Si4GeSSe9 (Cm)

This crystal was derived from Sn4GeSSe9 (Cm; itself made from SnSe2 by substitution) by replacing Sn by Si.

How was it computed?
The geometry is from r2SCAN+D3(BJ) (VASP, 500 eV cutoff) under symmetry constraints. Single-point runs followed with AK13 (VASP). Values from rev-vdW-DF2 (VASP) follow a separate relaxation.

Computing times, on virtual CPUs of a shared Intel Xeon server
Method | k-points | One run
r2SCAN+D3(BJ) (VASP) | 9×4×9 | 4.7 min on 16 CPUs
rev-vdW-DF2 (VASP) | 9×4×9 | 4.4 min on 8 CPUs
AK13 (VASP) | 9×4×9 | 7.1 min on 4 CPUs
One run is the wall time to compute the 15-atom cell from scratch, at fixed geometry with those k-points, plus any analysis of its bands, orbitals and charges, which differs between methods.

The formation energy's elemental references include the S8 molecule. AK13 is Armiento and Kümmel's GGA for exchange, whose potential mimics the derivative discontinuity, with no correlation.

Where are the atoms?
The crystal is monoclinic (Cm). Its primitive cell in POSCAR format:
Si4GeSSe9
1.0
0 3.4811 0
-1.7042 0 8.4358
10.9303 -1.7405 0.2265
S Ge Se Si
1 1 9 4
Direct
0.3752 0.4526 0.7504
0.2011 0.5996 0.4022
0.6173 0.5301 0.2347
0.9781 0.2775 0.9561
0.0203 0.7333 0.0407
0.4211 0.9309 0.8422
0.7857 0.6689 0.5714
0.8204 0.1236 0.6407
0.1796 0.8809 0.3593
0.2214 0.3194 0.4427
0.5795 0.0778 0.1589
0 0.0049 0
0.3991 0.2024 0.7982
0.8013 0.3934 0.6025
0.6 0.8048 0.1999

What does the calculation predict?
Property | Method and value
Band gap (eV) | r2SCAN+D3(BJ) gives 0.30, rev-vdW-DF2 gives 0.00, AK13 gives 0.72
Formation energy (eV/atom) | r2SCAN+D3(BJ) gives −0.373, rev-vdW-DF2 gives −0.310
Volume per atom (Å³) | r2SCAN+D3(BJ) gives 21.49, rev-vdW-DF2 gives 21.67
Harmonic-mean electron mass (m_e) | r2SCAN+D3(BJ) gives 0.643, AK13 gives 0.781

In r2SCAN+D3(BJ) the gap is indirect; the valence edge is mainly Se p; the conduction edge is mainly Se p and Ge s.